Relaxed structures: Zr2Nb2Ge3

Biaxial strain was applied to Zr2Nb2Ge3 in the (001) plane. Positive strain is tensile. Indices refer to the conventional cell of the ordered crystal (C2/m). The atoms and the rest of the lattice relaxed, so that the only stress is the imposed one.

Zr2Nb2Ge3 (C2/m), +0.75% biaxial strain in the (001) plane, relaxed in r2SCAN:
{"group": "C2/m", "cell": {"a": 10.737, "b": 3.706, "c": 7.135, "beta": 112.99}, "sites": [["Ge", "2a", 0, 0, 0], ["Ge", "4i", 0.1884, 0.5, 0.194], ["Nb", "4i", 0.1336, 0, 0.4236], ["Zr", "4i", 0.1076, 0.5, 0.7689]]}

Zr2Nb2Ge3 (C2/m), +0.75% biaxial strain in the (001) plane, relaxed in PBEsol:
{"group": "C2/m", "cell": {"a": 10.567, "b": 3.685, "c": 7.083, "beta": 112.63}, "sites": [["Ge", "2a", 0, 0, 0], ["Ge", "4i", 0.1882, 0.5, 0.196], ["Nb", "4i", 0.1321, 0, 0.4242], ["Zr", "4i", 0.1092, 0.5, 0.7717]]}

Zr2Nb2Ge3 (C2/m), +0.75% biaxial strain in the (001) plane, relaxed in HSE06:
{"group": "C2/m", "cell": {"a": 10.708, "b": 3.692, "c": 7.117, "beta": 113.15}, "sites": [["Ge", "2a", 0, 0, 0], ["Ge", "4i", 0.1884, 0.5, 0.1942], ["Nb", "4i", 0.1342, 0, 0.4236], ["Zr", "4i", 0.1076, 0.5, 0.7687]]}

Zr2Nb2Ge3 (C2/m), +1.5% biaxial strain in the (001) plane, relaxed in r2SCAN:
{"group": "C2/m", "cell": {"a": 10.817, "b": 3.733, "c": 7.112, "beta": 113.17}, "sites": [["Ge", "2a", 0, 0, 0], ["Ge", "4i", 0.1889, 0.5, 0.1937], ["Nb", "4i", 0.1338, 0, 0.4229], ["Zr", "4i", 0.1073, 0.5, 0.7673]]}

Zr2Nb2Ge3 (C2/m), +1.5% biaxial strain in the (001) plane, relaxed in PBEsol:
{"group": "C2/m", "cell": {"a": 10.645, "b": 3.712, "c": 7.06, "beta": 112.79}, "sites": [["Ge", "2a", 0, 0, 0], ["Ge", "4i", 0.1888, 0.5, 0.1955], ["Nb", "4i", 0.1323, 0, 0.4235], ["Zr", "4i", 0.1087, 0.5, 0.7698]]}

Zr2Nb2Ge3 (C2/m), +1.5% biaxial strain in the (001) plane, relaxed in HSE06:
{"group": "C2/m", "cell": {"a": 10.788, "b": 3.72, "c": 7.097, "beta": 113.35}, "sites": [["Ge", "2a", 0, 0, 0], ["Ge", "4i", 0.189, 0.5, 0.1939], ["Nb", "4i", 0.1344, 0, 0.4228], ["Zr", "4i", 0.1072, 0.5, 0.7671]]}

Zr2Nb2Ge3 (C2/m), +2.25% biaxial strain in the (001) plane, relaxed in r2SCAN:
{"group": "C2/m", "cell": {"a": 10.897, "b": 3.761, "c": 7.091, "beta": 113.34}, "sites": [["Ge", "2a", 0, 0, 0], ["Ge", "4i", 0.1895, 0.5, 0.1934], ["Nb", "4i", 0.1338, 0, 0.4221], ["Zr", "4i", 0.107, 0.5, 0.7658]]}

Zr2Nb2Ge3 (C2/m), +2.25% biaxial strain in the (001) plane, relaxed in PBEsol:
{"group": "C2/m", "cell": {"a": 10.724, "b": 3.74, "c": 7.036, "beta": 112.95}, "sites": [["Ge", "2a", 0, 0, 0], ["Ge", "4i", 0.1893, 0.5, 0.195], ["Nb", "4i", 0.1325, 0, 0.4228], ["Zr", "4i", 0.1083, 0.5, 0.768]]}

Zr2Nb2Ge3 (C2/m), +2.25% biaxial strain in the (001) plane, relaxed in HSE06:
{"group": "C2/m", "cell": {"a": 10.868, "b": 3.747, "c": 7.078, "beta": 113.52}, "sites": [["Ge", "2a", 0, 0, 0], ["Ge", "4i", 0.1895, 0.5, 0.1936], ["Nb", "4i", 0.1344, 0, 0.422], ["Zr", "4i", 0.1069, 0.5, 0.7655]]}

Zr2Nb2Ge3 (C2/m), +2.25% biaxial strain in the (001) plane, other dimensions held, relaxed in r2SCAN:
{"group": "C2/m", "cell": {"a": 10.897, "b": 3.761, "c": 7.182, "beta": 113.25}, "sites": [["Ge", "2a", 0, 0, 0], ["Ge", "4i", 0.1895, 0.5, 0.1945], ["Nb", "4i", 0.1341, 0, 0.4224], ["Zr", "4i", 0.1072, 0.5, 0.7673]]}

Zr2Nb2Ge3 (C2/m), +2.25% biaxial strain in the (001) plane, other dimensions held, relaxed in PBEsol:
{"group": "C2/m", "cell": {"a": 10.724, "b": 3.74, "c": 7.131, "beta": 112.89}, "sites": [["Ge", "2a", 0, 0, 0], ["Ge", "4i", 0.1893, 0.5, 0.1964], ["Nb", "4i", 0.1327, 0, 0.4231], ["Zr", "4i", 0.1086, 0.5, 0.7698]]}

Zr2Nb2Ge3 (C2/m), +2.25% biaxial strain in the (001) plane, other dimensions held, relaxed in HSE06:
{"group": "C2/m", "cell": {"a": 10.868, "b": 3.747, "c": 7.159, "beta": 113.39}, "sites": [["Ge", "2a", 0, 0, 0], ["Ge", "4i", 0.1895, 0.5, 0.1946], ["Nb", "4i", 0.1348, 0, 0.4224], ["Zr", "4i", 0.107, 0.5, 0.7669]]}
